Relaxed structures: La2Ir4Sn3Sb

In La2Ir4Sn3Sb, one La atom in 6 was replaced by Ba or Gd. All runs used one cell of 30 atoms, in which the atoms and the lattice relaxed.

La2Ir4Sn3Sb (C222), relaxed in PBEsol:
{"group": "C222", "cell": {"a": 6.344, "b": 6.353, "c": 10.67}, "sites": [["Ir", "2a", 0, 0, 0], ["Ir", "2b", 0, 0.5, 0], ["Ir", "4k", 0.25, 0.25, 0.6273], ["La", "4k", 0.25, 0.25, 0.2497], ["Sb", "2d", 0, 0, 0.5], ["Sn", "2c", 0, 0.5, 0.5], ["Sn", "4k", 0.25, 0.25, 0.869]]}

La2Ir4Sn3Sb (C222), relaxed in r2SCAN:
{"group": "C222", "cell": {"a": 6.393, "b": 6.403, "c": 10.715}, "sites": [["Ir", "2a", 0, 0, 0], ["Ir", "2b", 0, 0.5, 0], ["Ir", "4k", 0.25, 0.25, 0.6269], ["La", "4k", 0.25, 0.25, 0.2499], ["Sb", "2d", 0, 0, 0.5], ["Sn", "2c", 0, 0.5, 0.5], ["Sn", "4k", 0.25, 0.25, 0.8698]]}

Ba substituting for La in La2Ir4Sn3Sb (C222), 1 in 6, relaxed in PBEsol:
30
Lattice="4.5089 4.4945 0 -4.5213 9.0013 0 0 0 10.6833" pbc="T T T"
Ir -2.263 6.75 0.003
Ir -0.008 8.997 0.012
Sn 2.252 4.497 1.343
Sn -2.25 8.982 1.406
Sn 2.234 9.012 1.406
Ba -0.002 2.249 2.623
La -0.011 6.753 2.69
La -0.006 11.241 2.69
Ir 2.252 4.497 3.973
Ir -2.241 8.979 4.006
Ir 2.225 9.015 4.006
Sb -0.004 0.006 5.342
Sb 0 4.492 5.342
Sn 2.244 2.252 5.356
Sn -2.263 6.75 5.379
Sn 2.261 6.741 5.356
Sb -0.008 8.997 5.369
Ir -0.002 2.249 6.748
Ir 0.003 6.738 6.684
Ir -0.019 11.257 6.684
La -2.229 4.473 8.01
La 2.252 4.497 8.05
La -2.296 9.027 8.01
Sn -0.05 6.795 9.245
Sn 0.034 11.199 9.245
Sn -0.002 2.249 9.353
Ir 2.179 6.773 10.649
Ir -2.195 11.221 10.649
Ir -0.031 4.571 10.652
Ir 0.014 13.423 10.652

Ba substituting for La in La2Ir4Sn3Sb (C222), 1 in 6, relaxed in r2SCAN:
30
Lattice="4.5468 4.5314 0 -4.556 9.072 0 0 0 10.7277" pbc="T T T"
Ir -0.006 9.069 0.007
Sn 2.272 4.533 1.343
Sn -2.264 9.051 1.4
Sn 2.252 9.086 1.4
Ba -0.002 2.267 2.639
La -0.008 6.804 2.701
La -0.004 11.334 2.701
Ir 2.272 4.533 4.003
Ir -2.256 9.047 4.027
Ir 2.244 9.091 4.027
Sn 2.267 2.268 5.38
Sb -0.002 4.533 5.367
Sb 4.545 4.533 5.367
Sn -2.28 6.803 5.403
Sn 2.277 6.798 5.38
Sb -0.006 9.069 5.391
Ir 0.002 6.795 6.712
Ir -0.014 11.343 6.712
Ir -0.002 2.267 6.76
La -2.253 4.514 8.044
La -2.306 9.093 8.044
La 2.272 4.533 8.071
Sn -0.04 6.84 9.298
Sn 0.028 11.298 9.298
Sn -0.002 2.267 9.384
Ir -0.028 4.596 10.698
Ir -2.28 6.803 10.725
Ir 2.209 6.826 10.695
Ir -2.221 11.312 10.695
Ir 0.016 13.542 10.698

Gd substituting for La in La2Ir4Sn3Sb (C222), 1 in 6, spin-polarized, relaxed in PBEsol:
30
Lattice="4.4727 4.4734 0 -4.4818 8.9559 0 0 0 10.6793" pbc="T T T"
Ir -0.012 0.026 0.014
Ir 2.21 2.248 0.016
Ir 0.009 4.451 0.014
Ir -2.242 6.716 0
Ir 2.26 6.702 0.016
Ir -0.006 8.953 0.001
Sn -2.231 4.469 1.398
Sn 2.235 4.475 1.425
Sn -2.254 8.963 1.398
Gd -0.002 2.238 2.637
La -0.002 6.713 2.655
La -0.01 11.193 2.655
Ir -2.23 4.466 3.969
Ir 2.235 4.475 3.986
Ir -2.254 8.967 3.969
Sb 0.001 0.003 5.336
Sn 2.234 2.236 5.338
Sb -0.004 4.474 5.336
Sn -2.242 6.716 5.325
Sn 2.236 6.714 5.338
Sb -0.006 8.953 5.328
Ir -0.002 2.238 6.697
Ir -0.009 6.718 6.707
Ir -0.003 11.188 6.707
La 2.235 4.475 8
La -2.236 8.944 8.018
La 2.224 8.961 8.018
Sn -0.002 2.238 9.261
Sn 0.013 6.699 9.295
Sn -0.025 11.207 9.295

Gd substituting for La in La2Ir4Sn3Sb (C222), 1 in 6, spin-polarized, relaxed in r2SCAN:
30
Lattice="4.5062 4.5071 0 -4.5155 9.0236 0 0 0 10.7221" pbc="T T T"
Ir -0.015 0.029 0.015
Ir 2.224 2.268 0.016
Ir 0.012 4.481 0.015
Ir 2.279 6.749 0.016
Ir -2.259 6.767 0.002
Ir -0.006 9.02 0.003
Sn -2.244 4.499 1.395
Sn 2.252 4.509 1.427
Sn -2.275 9.035 1.395
Gd -0.002 2.255 2.657
La -0.003 6.765 2.666
La -0.009 11.276 2.666
Ir -2.246 4.5 3.987
Ir 2.252 4.509 4.006
Ir -2.273 9.034 3.987
Sn -2.259 6.767 5.347
Sb -0.006 9.02 5.348
Sb 0.001 0.003 5.355
Sn 2.249 2.252 5.356
Sb -0.004 4.508 5.355
Sn 2.254 6.765 5.356
Ir -0.002 2.255 6.717
Ir -0.007 6.769 6.729
Ir -0.005 11.272 6.729
La 2.252 4.509 8.029
La -2.253 9.013 8.05
La 2.241 9.028 8.05
Sn -0.002 2.255 9.303
Sn 0.014 6.748 9.343
Sn -0.026 11.293 9.343
